Relaxed structures: Ba3Zn2Ge4

Films of Ba3Zn2Ge4 were cut with (001) or (110) faces. Each has the bulk's composition, and bare surfaces. Indices refer to the conventional cell of the ordered crystal (C2/m). The in-plane lattice was held at the bulk's, and all atoms relaxed.

Ba3Zn2Ge4 (C2/m), relaxed in PBEsol:
{"group": "C2/m", "cell": {"a": 12.312, "b": 4.348, "c": 8.939, "beta": 93.6}, "sites": [["Ba", "2a", 0, 0, 0], ["Ba", "4i", 0.1612, 0.5, 0.6713], ["Ge", "4i", 0.0615, 0, 0.3902], ["Ge", "4i", 0.2117, 0.5, 0.0531], ["Zn", "4i", 0.1141, 0.5, 0.2874]]}

Ba3Zn2Ge4 (C2/m), relaxed in r2SCAN+rVV10:
{"group": "C2/m", "cell": {"a": 12.428, "b": 4.364, "c": 8.987, "beta": 93.06}, "sites": [["Ba", "2a", 0, 0, 0], ["Ba", "4i", 0.1609, 0.5, 0.6715], ["Ge", "4i", 0.0611, 0, 0.3894], ["Ge", "4i", 0.2131, 0.5, 0.055], ["Zn", "4i", 0.1138, 0.5, 0.2874]]}

The (001) surface of Ba3Zn2Ge4 (C2/m), 8.9 Å film, relaxed in r2SCAN:
9
Lattice="4.3832 0 0 -2.1916 6.2542 0 0 0 19.9641" pbc="T T F"
Ge 0 0.911 6.708
Ba 0 4.515 6.849
Zn 2.192 1.71 7.403
Ge 2.192 3.382 9.357
Ba 0 0.571 9.982
Ge 0 4.014 10.607
Zn 0 5.686 12.561
Ba 2.192 2.881 13.115
Ge 0 0.23 13.257

The (001) surface of Ba3Zn2Ge4 (C2/m), 8.9 Å film, relaxed in PBEsol:
9
Lattice="4.3478 0 0 -2.1739 6.1559 0 0 0 19.9641" pbc="T T F"
Ge 0 0.84 6.755
Ba 0 4.408 6.902
Zn 2.174 1.654 7.453
Ge 2.174 3.344 9.358
Ba 0 0.562 9.982
Ge 0 3.936 10.606
Zn 0 5.625 12.511
Ba 2.174 2.871 13.062
Ge 0 0.284 13.209

The (110) surface of Ba3Zn2Ge4 (C2/m), 8.2 Å film, relaxed in r2SCAN:
18
Lattice="9.0342 0.049 0 -0.3553 6.6176 0 0 0 20.2607" pbc="T T F"
Ba 5.886 1.251 6.685
Ge 0.113 1.719 6.863
Zn 2.184 0.556 6.972
Ge 5.305 4.531 7.817
Ba 8.589 4.983 7.811
Ge 3.257 5.863 8.356
Ge 8.272 1.746 9.219
Ba 2.713 2.62 9.401
Zn 6.201 3.09 9.702
Zn 2.099 5.776 10.558
Ba 5.587 6.245 10.86
Ge 0.383 0.503 11.042
Ge 5.043 3.002 11.905
Ba 8.745 3.932 12.45
Ge 2.995 4.335 12.444
Zn 6.471 1.692 13.289
Ge 8.542 0.529 13.398
Ba 2.769 0.997 13.576

The (110) surface of Ba3Zn2Ge4 (C2/m), 8.2 Å film, relaxed in PBEsol:
18
Lattice="8.9395 0.0002 0 -0.3867 6.517 0 0 0 20.2607" pbc="T T F"
Ba 5.829 1.214 6.726
Ge 0.099 1.717 6.861
Zn 2.185 0.577 6.965
Ge 5.249 4.45 7.838
Ba 8.505 4.89 7.874
Ge 3.212 5.778 8.374
Ge 8.178 1.678 9.216
Ba 2.664 2.558 9.406
Zn 6.123 3.005 9.705
Zn 2.043 5.679 10.556
Ba 5.502 6.126 10.854
Ge 0.375 0.489 11.045
Ge 4.954 2.906 11.886
Ba 8.601 3.795 12.387
Ge 2.917 4.234 12.423
Zn 6.367 1.591 13.295
Ge 8.454 0.45 13.4
Ba 2.724 0.953 13.535

The (110) surface of Ba3Zn2Ge4 (C2/m), 8.2 Å film, relaxed in r2SCAN+rVV10:
18
Lattice="8.9865 0.0402 0 -0.3596 6.5763 0 0 0 20.2607" pbc="T T F"
Ba 5.854 1.243 6.681
Ge 0.117 1.726 6.867
Zn 2.184 0.567 6.971
Ge 5.274 4.498 7.823
Ba 8.552 4.96 7.836
Ge 3.237 5.829 8.363
Ge 8.228 1.733 9.22
Ba 2.693 2.597 9.406
Zn 6.164 3.063 9.7
Zn 2.084 5.74 10.561
Ba 5.555 6.205 10.854
Ge 0.379 0.493 11.04
Ge 5.011 2.973 11.897
Ba 8.682 3.883 12.425
Ge 2.973 4.304 12.438
Zn 6.423 1.659 13.29
Ge 8.491 0.5 13.394
Ba 2.754 0.983 13.579
